Relaxed structures: GaAlO3

In GaAlO3, a fraction x of the Ga atoms was replaced by Y. Every composition used one cell of 10 atoms with 2 of these sites, and the atoms and the lattice relaxed.

YGaAl2O6 (R3), relaxed in PBE (VASP):
{"group": "R3", "cell": {"a": 5.152, "c": 13.493}, "sites": [["Al", "3a", 0, 0, 0.4001], ["Al", "3a", 0, 0, 0.606], ["Ga", "3a", 0, 0, 0.0997], ["O", "9b", 0.0006, 0.6551, 0.3388], ["O", "9b", 0.0875, 0.3667, 0.1672], ["Y", "3a", 0, 0, 0.8761]]}
